Relaxed structures: TaMoS4

One point defect at a time was put into a sheet of TaMoS4: Ta-on-Mo antisite; Ta vacancy. The perfect cell has 36 atoms. Its lattice was held, and the atoms relaxed.

A sheet of TaMoS4, relaxed in r2SCAN (VASP):
36
Lattice="-5.6831 9.8231 0 -5.6831 -9.8231 0 0 0 16.1387" pbc="T T F"
S -6.659 -4.912 6.545
S -9.461 -3.274 6.52
S -3.778 -3.274 6.52
S -6.659 -1.637 6.545
S -0.976 -1.637 6.545
S -9.461 0 6.52
S -3.778 0 6.52
S -6.659 1.637 6.545
S -0.976 1.637 6.545
S -9.461 3.274 6.52
S -3.778 3.274 6.52
S -6.659 4.912 6.545
Ta -4.722 -4.912 8.07
Mo -7.595 -3.274 8.07
Mo -1.912 -3.274 8.07
Ta -10.405 -1.637 8.07
Ta -4.722 -1.637 8.07
Mo -7.595 0 8.07
Mo -1.912 0 8.07
Ta -10.405 1.637 8.07
Ta -4.722 1.637 8.07
Mo -7.595 3.274 8.07
Mo -1.912 3.274 8.07
Ta -4.722 4.912 8.07
S -6.659 -4.912 9.596
S -9.461 -3.274 9.621
S -3.778 -3.274 9.621
S -6.659 -1.637 9.596
S -0.976 -1.637 9.596
S -9.461 0 9.621
S -3.778 0 9.621
S -6.659 1.637 9.596
S -0.976 1.637 9.596
S -9.461 3.274 9.621
S -3.778 3.274 9.621
S -6.659 4.912 9.596

A neutral Ta-on-Mo antisite in a sheet of TaMoS4, 36-atom cell, relaxed in r2SCAN (VASP):
36
Lattice="-5.6831 9.8231 0 -5.6831 -9.8231 0 0 0 16.1387" pbc="T T F"
S -6.649 -4.935 6.53
S -9.458 -3.267 6.535
S -3.765 -3.291 6.504
S -6.636 -1.666 6.541
S -0.998 -1.645 6.519
S -9.496 0 6.515
S -3.778 0 6.532
S -0.998 1.645 6.519
S -6.636 1.666 6.541
S -9.458 3.267 6.535
S -3.765 3.291 6.504
S -6.649 4.935 6.53
Ta -4.811 -8.19 8.07
Ta -4.722 -4.914 8.07
Mo -7.567 -3.336 8.07
Mo -1.908 -3.283 8.07
Ta -4.687 -1.686 8.07
Ta -7.611 0 8.07
Mo -1.895 0 8.07
Ta -4.687 1.686 8.07
Mo -7.567 3.336 8.07
Mo -1.908 3.283 8.07
Ta -4.722 4.914 8.07
Ta -4.811 8.19 8.07
S -6.649 -4.935 9.61
S -9.458 -3.267 9.606
S -3.765 -3.291 9.637
S -6.636 -1.666 9.6
S -0.998 -1.645 9.622
S -9.496 0 9.626
S -3.778 0 9.609
S -0.998 1.645 9.622
S -6.636 1.666 9.6
S -9.458 3.267 9.606
S -3.765 3.291 9.637
S -6.649 4.935 9.61

A neutral Ta-on-Mo antisite in a sheet of TaMoS4, 36-atom cell, relaxed in PBEsol (VASP):
36
Lattice="-5.6087 9.697 0 -5.6087 -9.697 0 0 0 16.1387" pbc="T T F"
S -6.565 -4.867 6.522
S -9.328 -3.224 6.521
S -3.708 -3.249 6.504
S -6.552 -1.653 6.532
S -0.99 -1.62 6.512
S -9.38 0 6.511
S -3.724 0 6.52
S -0.99 1.62 6.512
S -6.552 1.653 6.532
S -9.328 3.224 6.521
S -3.708 3.249 6.504
S -6.565 4.867 6.522
Ta -4.742 -8.074 8.07
Ta -4.664 -4.859 8.07
Mo -7.472 -3.286 8.07
Mo -1.873 -3.238 8.07
Ta -4.632 -1.654 8.07
Ta -7.506 0 8.07
Mo -1.88 0 8.07
Ta -4.632 1.654 8.07
Mo -1.873 3.238 8.07
Mo -7.472 3.286 8.07
Ta -4.664 4.859 8.07
Ta -4.742 8.074 8.07
S -6.565 -4.867 9.619
S -9.328 -3.224 9.62
S -3.708 -3.249 9.637
S -6.552 -1.653 9.609
S -0.99 -1.62 9.628
S -9.38 0 9.63
S -3.724 0 9.621
S -0.99 1.62 9.628
S -6.552 1.653 9.609
S -9.328 3.224 9.62
S -3.708 3.249 9.637
S -6.565 4.867 9.619

A neutral Ta vacancy in a sheet of TaMoS4, 36-atom cell, relaxed in r2SCAN (VASP):
35
Lattice="-5.6831 9.8231 0 -5.6831 -9.8231 0 0 0 16.1387" pbc="T T F"
S -9.45 -3.26 6.52
S -3.767 -3.289 6.52
S -6.65 -1.682 6.54
S -9.4 -0.015 6.527
S -3.812 0 6.516
S -9.4 3.289 6.527
S -3.812 3.274 6.516
S -6.65 4.956 6.54
S -6.646 -4.973 6.551
S -0.963 -1.576 6.551
S -6.704 1.637 6.553
S -1.067 1.637 6.552
Ta -4.684 -4.979 8.07
Mo -7.59 -3.298 8.07
Mo -1.906 -3.251 8.07
Ta -4.717 -1.658 8.07
Ta -10.367 -1.569 8.07
Mo -7.58 -0.061 8.07
Mo -1.944 0.033 8.07
Ta -4.746 1.637 8.07
Mo -1.944 3.241 8.07
Mo -7.58 3.335 8.07
Ta -4.717 4.932 8.07
S -6.646 -4.973 9.59
S -9.45 -3.26 9.621
S -3.767 -3.289 9.621
S -6.65 -1.682 9.601
S -0.963 -1.576 9.59
S -9.4 -0.015 9.614
S -3.812 0 9.625
S -6.704 1.637 9.588
S -1.067 1.637 9.589
S -9.4 3.289 9.614
S -3.812 3.274 9.625
S -6.65 4.956 9.601

A neutral Ta vacancy in a sheet of TaMoS4, 36-atom cell, relaxed in PBEsol (VASP):
35
Lattice="-5.6087 9.697 0 -5.6087 -9.697 0 0 0 16.1387" pbc="T T F"
S -6.577 -4.885 6.536
S -3.715 -3.273 6.513
S -9.324 -3.192 6.513
S -6.57 -1.638 6.52
S -0.968 -1.58 6.536
S -3.744 -0.012 6.51
S -6.586 1.616 6.533
S -3.744 3.244 6.51
S -6.57 4.87 6.52
S -9.316 0.093 6.601
S -1.016 1.616 6.576
S -9.316 3.139 6.601
Ta -4.659 -4.907 8.07
Mo -7.481 -3.232 8.07
Mo -1.872 -3.233 8.07
Ta -10.267 -1.558 8.07
Ta -4.677 -1.646 8.07
Mo -7.438 -0.021 8.07
Mo -1.909 0.01 8.07
Ta -4.656 1.616 8.07
Mo -1.909 3.223 8.07
Mo -7.438 3.253 8.07
Ta -4.677 4.878 8.07
S -9.316 0.093 9.54
S -9.316 3.139 9.54
S -6.577 -4.885 9.605
S -3.715 -3.273 9.628
S -9.324 -3.192 9.628
S -6.57 -1.638 9.62
S -0.968 -1.58 9.605
S -3.744 -0.012 9.631
S -6.586 1.616 9.608
S -1.016 1.616 9.565
S -3.744 3.244 9.631
S -6.57 4.87 9.62
